Relaxed structures: Ge3Si

Films of Ge3Si with (110) faces were cut to different thicknesses. Hydrogen caps every broken bond. Indices refer to the conventional cell of the ordered crystal (C2/m). On the hexagonal axes of the simpler crystal in which Si and Ge aren't told apart, (110) is of the type {11-21}. The in-plane lattice was held at the bulk's, and all atoms relaxed.

The (110) surface of Ge3Si (C2/m), 3.8 Å film, hydrogen-capped, relaxed in PBEsol (GPAW):
18
Lattice="6.8529 0 0 -3.4249 6.8237 0 0 0 19.2632" pbc="T T F"
H 2.579 6.152 6.534
H 0.184 6.767 6.962
H 5.034 3.574 7.421
Ge 1.486 6.251 7.639
H 1.855 3.079 7.667
Si 1.182 4.065 8.592
H 2.005 0.367 8.655
Ge -1.098 3.354 8.79
Ge 5.736 0.958 9.333
Ge 1.117 0.19 9.93
Ge 4.526 4.618 10.473
H 4.848 0.782 10.608
Si 2.246 3.907 10.672
Ge 1.942 1.721 11.624
H 1.573 4.893 11.596
H -1.606 4.398 11.843
H 3.244 1.205 12.301
H 0.849 1.82 12.73

The (110) surface of Ge3Si (C2/m), 7.6 Å film, hydrogen-capped, relaxed in PBEsol (GPAW):
26
Lattice="6.8529 0 0 -3.4249 6.8237 0 0 0 23.0523" pbc="T T F"
H 2.58 6.19 6.657
H 0.161 6.76 7.041
H 5.063 3.542 7.416
H 1.863 3.096 7.717
Ge 1.458 6.258 7.74
H 1.898 0.326 8.46
Si 1.18 4.055 8.664
Ge -1.113 3.36 8.815
Ge 5.682 0.984 9.442
Ge 1.11 0.221 9.812
Ge -2.32 4.682 10.473
Si 2.272 3.894 10.736
Ge 2.288 1.582 11.457
Ge 4.565 0.714 11.595
Si 1.156 5.227 12.316
Ge -1.105 4.438 12.579
Ge 5.743 2.076 13.241
Ge 1.171 1.313 13.61
Ge -2.312 5.761 14.237
Si 2.248 5.065 14.389
H 4.955 1.971 14.592
Ge 1.97 2.863 15.312
H 1.565 6.025 15.335
H -1.635 5.578 15.637
H 3.267 2.36 16.011
H 0.848 2.931 16.395

The (110) surface of Ge3Si (C2/m), 11.4 Å film, hydrogen-capped, relaxed in PBEsol (GPAW):
34
Lattice="6.8529 0 0 -3.4249 6.8237 0 0 0 26.8415" pbc="T T F"
H 2.578 6.179 6.67
H 0.158 6.755 7.044
H 5.073 3.533 7.418
Ge 1.452 6.253 7.748
H 1.874 3.094 7.764
H 1.88 0.308 8.416
Si 1.175 4.06 8.692
Ge -1.115 3.351 8.825
Ge 5.681 0.975 9.453
Ge 1.116 0.221 9.782
Ge -2.321 4.69 10.469
Si 2.273 3.907 10.764
Ge 2.296 1.578 11.428
Ge 4.575 0.709 11.621
Si 1.167 5.223 12.376
Ge -1.116 4.467 12.585
Ge 5.709 2.109 13.275
Ge 1.144 1.336 13.567
Ge -2.309 5.802 14.256
Si 2.261 5.046 14.466
Ge 2.278 2.736 15.221
Ge 4.556 1.867 15.413
Si 1.155 6.362 16.078
Ge -1.104 5.579 16.372
Ge -1.116 3.224 17.059
Ge 1.172 2.47 17.388
Ge 1.115 0.094 18.017
Si 2.253 6.209 18.15
H 4.973 3.137 18.425
H 4.979 0.351 19.078
Ge 1.976 4.016 19.093
H -1.645 6.736 19.423
H 3.27 3.514 19.798
H 0.85 4.089 20.171
